Tetragonal LaScNb2O8 from first principles

This crystal was built from LaNbO4 (I41/a) by replacing 50% of the La by Sc in an ordered pattern.

How was it computed?
The geometry is from PBEsol (VASP, 520 eV cutoff) under symmetry constraints. Values from the machine-learned potential MACE-MPA-0 follow a separate relaxation.

Computing times, on virtual CPUs of a shared server
Method | k-points | One run
PBEsol (VASP) | 7×7×7 | 3.7 min on 8 CPUs
MACE-MPA-0 | n/a | under 1 s on 1 CPU
One run is the wall time to compute the 12-atom cell from scratch, at fixed geometry with those k-points, plus any analysis of its bands, orbitals and charges, which differs between methods.

In PBEsol, the valence edge lies off the points of symmetry and was only roughly located, which at times puts the hole mass 10% or more off.

Where are the atoms?
data_LaScNb2O8
_symmetry_space_group_name_H-M 'I-4'
_symmetry_Int_Tables_number 82
_cell_length_a 5.187
_cell_length_b 5.187
_cell_length_c 10.917
_cell_angle_alpha 90
_cell_angle_beta 90
_cell_angle_gamma 90
loop_
_atom_site_label
_atom_site_fract_x
_atom_site_fract_y
_atom_site_fract_z
O1 0.1941 0.2468 0.4152
O2 0.2482 0.1638 0.1542
Nb1 0 0 0.5
Nb2 0.5 0 0.25
Sc1 0 0 0
La1 0 0.5 0.25

La has 8 O at 2.41 to 2.45 Å; Sc has 8 O at 2.26 to 2.28 Å; Nb has 4 O at 1.87 to 1.88 Å.

What does the calculation predict?
Band gap (eV): PBEsol gives 3.46
Formation energy (eV/atom): PBEsol gives −3.166, MACE-MPA-0 gives −3.157
Volume per atom (Å³): PBEsol gives 12.24, MACE-MPA-0 gives 12.98
Harmonic-mean hole mass (m_e): PBEsol gives 1.69

In PBEsol the gap is indirect; the valence edge is mainly O p; the conduction edge is mainly Nb d and Sc d. mBJ in the program VASP has no result, as it failed a test of convergence.

What is known of its stability?
At 0 K, MACE-MPA-0 finds it unstable against strain. Its PBEsol energy of mixing from LaNbO4 and ScNbO4 in the I41/a structure is +48 meV/atom.